Computed properties of InGaAl10N6P6 (P1)

InGaAl10N6P6 was derived from GaAl5N3P3 (Cm; itself made from AlN by substitution) by replacing 50% of the Ga by In in an ordered pattern.

Method
Structure relaxed by PBEsol in the program VASP. Also run on that structure: mBJ (VASP). Relaxed separately: the machine-learned potential SevenNet-0.

Computing times, on virtual CPUs of a shared server
Method | k-points | One run
PBEsol (VASP) | 4×4×3 | 3.7 min on 4 CPUs
mBJ (VASP) | 4×4×3 | 4.1 min on 8 CPUs
PBE0 (VASP) | 2×2×2 | 5.8 min on 8 CPUs
SevenNet-0 | n/a | under 1 s on 1 CPU
One run is the wall time to compute the 24-atom cell from scratch, at fixed geometry with those k-points, plus any analysis of its bands, orbitals and charges, which differs between methods.

The formation energy's elemental references include orthorhombic P.

Structure
The crystal is triclinic (P1). Its primitive cell in fractional coordinates:
a, b, c = 6.637, 6.966, 9.254 Å; α, β, γ = 100.84°, 68.56°, 74.75°
N 0.1096 0.9112 0.7626
N 0.098 0.4158 0.755
N 0.5669 0.036 0.7089
N 0.5943 0.527 0.7016
N 0.6609 0.3279 0.9796
N 0.659 0.8322 0.981
Al 0.539 0.9226 0.2184
Al 0.5414 0.4164 0.2173
Al 0.4486 0.3028 0.6586
Al 0.451 0.8019 0.6607
Al 0.0001 0.2156 0.8673
Al 0.9979 0.7188 0.8705
Al 0.5481 0.0953 0.9258
Al 0.5576 0.5907 0.923
Al 0.9955 0.0591 0.2278
Al 0.9839 0.5615 0.2324
P 0.1417 0.0834 0.4117
P 0.1412 0.5509 0.4092
P 0.5925 0.6921 0.3601
P 0.6054 0.1882 0.3593
P 0.1546 0.7231 0.0584
P 0.1471 0.2306 0.0573
In 0.9526 0.9066 0.5823
Ga 0.953 0.4105 0.5908

Stability
At 0 K, SevenNet-0 finds no imaginary vibration at the zone centre.

Properties
Property | Method and value
Band gap (eV) | PBEsol gives 0.00, mBJ gives 0.55
Formation energy (eV/atom) | PBEsol gives −0.634, SevenNet-0 gives −0.622
Volume per atom (Å³) | PBEsol gives 15.19, SevenNet-0 gives 15.48
Bulk modulus (GPa) | SevenNet-0 gives 94

It has no band gap in PBEsol.